Relaxed structures: Ta2NbNi3Al6

One point defect at a time was put into Ta2NbNi3Al6: Ni-on-Al antisite (site 1 of 6); Ni vacancy (next to 4 Al, 3 Ni and 4 Ta). The perfect cell has 36 atoms. Its lattice was held, and the atoms relaxed.

Ta2NbNi3Al6 (Cm), relaxed in r2SCAN+SOC:
{"group": "Cm", "cell": {"a": 10.168, "b": 2.871, "c": 12.682, "beta": 109.2}, "sites": [["Al", "2a", 0.0225, 0, 0.7717], ["Al", "2a", 0.1387, 0.5, 0.1786], ["Al", "2a", 0.1412, 0.5, 0.4059], ["Al", "2a", 0.3173, 0, 0.8382], ["Al", "2a", 0.3266, 0, 0.0867], ["Al", "2a", 0.3653, 0, 0.5764], ["Nb", "2a", 0.0074, 0, 0.9969], ["Ni", "2a", 0.0031, 0, 0.4889], ["Ni", "2a", 0.1846, 0.5, 0.9224], ["Ni", "2a", 0.4874, 0.5, 0.2464], ["Ta", "2a", 0.1755, 0.5, 0.6548], ["Ta", "2a", 0.3305, 0, 0.3332]]}

A neutral Ni-on-Al antisite (site 1 of 6) in Ta2NbNi3Al6 (Cm), 36-atom cell, relaxed in r2SCAN (doubtful: the result may have an error that comes from the set-up or the analysis):
36
Lattice="-5.0787 4.305 -0.1844 5.0787 4.305 0.1844 4.6131 0 -11.8222" pbc="T T T"
Al 2.447 4.311 -10.864
Al 7.525 5.734 -10.679
Al 7.511 2.87 -10.628
Al 5.175 1.425 -9.661
Al 5.175 4.315 -9.661
Al 5.199 7.175 -9.659
Ni 3.333 2.87 -8.923
Ni 3.342 5.735 -8.902
Ni 8.421 4.31 -8.717
Ta 1.342 4.311 -7.94
Ta 6.418 2.87 -7.754
Ta 6.421 5.734 -7.756
Al 4.151 1.447 -6.966
Al 4.151 4.293 -6.966
Al 4.162 7.175 -6.973
Ni -2.692 4.301 -6.195
Ni 2.347 2.87 -6.007
Ni 2.387 5.744 -6.011
Al 0.547 1.417 -5.062
Al 0.547 4.323 -5.062
Al 0.545 7.175 -5.06
Ta -1.723 2.87 -4.182
Ta -1.736 5.739 -4.176
Ta 3.343 4.306 -3.992
Al -3.815 4.278 -2.839
Al 1.287 2.87 -2.692
Al 1.263 5.767 -2.655
Ni 4.205 2.87 -2.006
Al -1.103 4.312 -1.977
Al 3.975 5.733 -1.792
Ni -2.751 5.827 -1.079
Ni -2.827 2.87 -0.998
Ni 2.327 4.218 -0.894
Nb -5.001 4.271 -0.24
Nb 0.078 5.774 -0.056
Nb 0.141 2.87 -0.042

A neutral Ni-on-Al antisite (site 1 of 6) in Ta2NbNi3Al6 (Cm), 36-atom cell, relaxed in PBEsol (doubtful: the result may have an error that comes from the set-up or the analysis):
36
Lattice="-5.0927 4.278 -0.2095 5.0927 4.278 0.2095 4.5657 0 -11.7777" pbc="T T T"
Al 2.401 4.285 -10.826
Al 7.478 2.852 -10.572
Al 7.494 5.698 -10.617
Al 5.132 1.418 -9.624
Al 5.132 4.286 -9.624
Al 5.155 7.13 -9.617
Ni 3.283 2.852 -8.89
Ni 3.292 5.699 -8.876
Ni 8.384 4.283 -8.666
Ta 1.293 4.287 -7.925
Ta 6.382 2.852 -7.713
Ta 6.385 5.695 -7.716
Al 4.109 1.434 -6.935
Al 4.109 4.27 -6.935
Al 4.119 7.13 -6.943
Ni -2.755 4.271 -6.207
Ni 2.304 2.852 -6.006
Ni 2.338 5.712 -5.998
Al 0.523 1.412 -5.028
Al 0.523 4.292 -5.028
Al 0.514 7.13 -5.027
Ta -1.761 2.852 -4.201
Ta -1.776 5.701 -4.2
Ta 3.316 4.281 -3.99
Al -3.811 4.247 -2.827
Al 1.328 2.852 -2.643
Al 1.282 5.735 -2.618
Ni 4.215 2.852 -2.001
Al -1.088 4.294 -2.001
Al 4.005 5.688 -1.791
Ni -2.744 5.778 -1.061
Ni -2.807 2.852 -0.993
Ni 2.349 4.204 -0.851
Nb -5.005 4.241 -0.27
Nb 0.149 2.852 -0.052
Nb 0.088 5.742 -0.06

A neutral Ni vacancy (next to 4 Al, 3 Ni and 4 Ta) in Ta2NbNi3Al6 (Cm), 36-atom cell, relaxed in r2SCAN:
35
Lattice="-5.0787 4.305 -0.1844 5.0787 4.305 0.1844 4.6131 0 -11.8222" pbc="T T T"
Al 2.471 4.318 -10.851
Al 7.525 2.87 -10.679
Al 7.549 5.727 -10.666
Al 5.211 1.413 -9.648
Al 5.211 4.327 -9.648
Al 5.301 7.175 -9.625
Ni 3.369 2.87 -8.902
Ni 3.397 5.785 -8.918
Ni 8.476 4.26 -8.733
Ta 1.419 1.416 -7.862
Ta 1.419 4.324 -7.862
Ta 6.451 2.87 -7.786
Al 4.162 1.427 -6.955
Al 4.162 4.313 -6.955
Al 4.235 7.175 -6.944
Ni 2.382 5.822 -6.023
Ni 2.382 8.528 -6.023
Al 0.557 1.4 -5.08
Al 0.557 4.34 -5.08
Al 0.508 7.175 -5.076
Ta -1.786 5.709 -4.282
Ta -1.718 2.87 -4.163
Ta 3.292 4.336 -4.097
Al -3.813 4.302 -2.865
Al 1.247 2.87 -2.747
Al 1.266 5.743 -2.681
Al -1.115 4.342 -1.988
Al 3.952 2.87 -1.864
Al 3.964 5.703 -1.804
Ni -2.825 2.87 -1.032
Ni -2.859 5.758 -1.042
Ni 2.22 4.287 -0.858
Nb -4.99 4.283 -0.213
Nb 0.084 2.87 -0.037
Nb 0.089 5.762 -0.029

A neutral Ni vacancy (next to 4 Al, 3 Ni and 4 Ta) in Ta2NbNi3Al6 (Cm), 36-atom cell, relaxed in PBEsol:
35
Lattice="-5.0927 4.278 -0.2095 5.0927 4.278 0.2095 4.5657 0 -11.7777" pbc="T T T"
Al 2.427 4.289 -10.815
Al 7.501 2.852 -10.608
Al 7.52 5.693 -10.606
Al 5.168 1.402 -9.614
Al 5.168 4.302 -9.614
Al 5.244 7.13 -9.587
Ni 3.316 2.852 -8.884
Ni 3.337 5.742 -8.889
Ni 8.429 4.24 -8.68
Ta 1.356 1.407 -7.849
Ta 1.356 4.297 -7.849
Ta 6.401 2.852 -7.745
Al 4.096 1.43 -6.926
Al 4.096 4.274 -6.926
Al 4.181 7.13 -6.916
Ni 2.323 5.79 -6.013
Ni 2.323 8.47 -6.013
Al 0.533 1.403 -5.051
Al 0.533 4.301 -5.051
Al 0.476 7.13 -5.037
Ta -1.754 2.852 -4.189
Ta 3.262 1.398 -4.099
Ta 3.262 4.306 -4.099
Al -3.784 4.277 -2.839
Al 1.275 2.852 -2.699
Al 1.309 5.705 -2.63
Al -1.099 4.318 -2.015
Al 3.985 2.852 -1.867
Al 3.994 5.664 -1.805
Ni -2.799 2.852 -1.018
Ni -2.83 5.729 -1.014
Ni 2.263 4.253 -0.804
Nb -4.989 4.257 -0.252
Nb 0.1 2.852 -0.05
Nb 0.104 5.725 -0.043

A neutral Ni vacancy (next to 4 Al, 3 Ni and 4 Ta) in Ta2NbNi3Al6 (Cm), 36-atom cell, relaxed in r2SCAN+SOC:
35
Lattice="-5.0804 4.3071 -0.1868 5.0804 4.3071 0.1868 4.6087 0 -11.8153" pbc="T T T"
Al 2.466 4.32 -10.843
Al 7.522 2.871 -10.67
Al 7.546 5.73 -10.656
Al 5.209 1.412 -9.641
Al 5.209 4.331 -9.641
Al 5.297 7.179 -9.618
Ni 3.365 2.871 -8.895
Ni 3.391 5.788 -8.911
Ni 8.472 4.262 -8.724
Ta 1.416 1.418 -7.857
Ta 1.416 4.325 -7.857
Ta 6.448 2.871 -7.78
Al 4.159 1.429 -6.949
Al 4.159 4.314 -6.949
Al 4.235 7.179 -6.938
Ni 2.38 5.827 -6.023
Ni 2.38 8.53 -6.023
Al 0.553 1.4 -5.077
Al 0.553 4.343 -5.077
Al 0.502 7.179 -5.072
Ta -1.793 5.714 -4.284
Ta -1.725 2.871 -4.167
Ta 3.288 4.336 -4.098
Al -3.812 4.304 -2.864
Al 1.249 2.871 -2.744
Al 1.268 5.746 -2.677
Al -1.115 4.344 -1.992
Al 3.953 2.871 -1.864
Al 3.966 5.706 -1.806
Ni -2.824 2.871 -1.03
Ni -2.858 5.761 -1.039
Ni 2.223 4.289 -0.852
Nb -4.991 4.286 -0.217
Nb 0.085 2.871 -0.037
Nb 0.089 5.764 -0.03
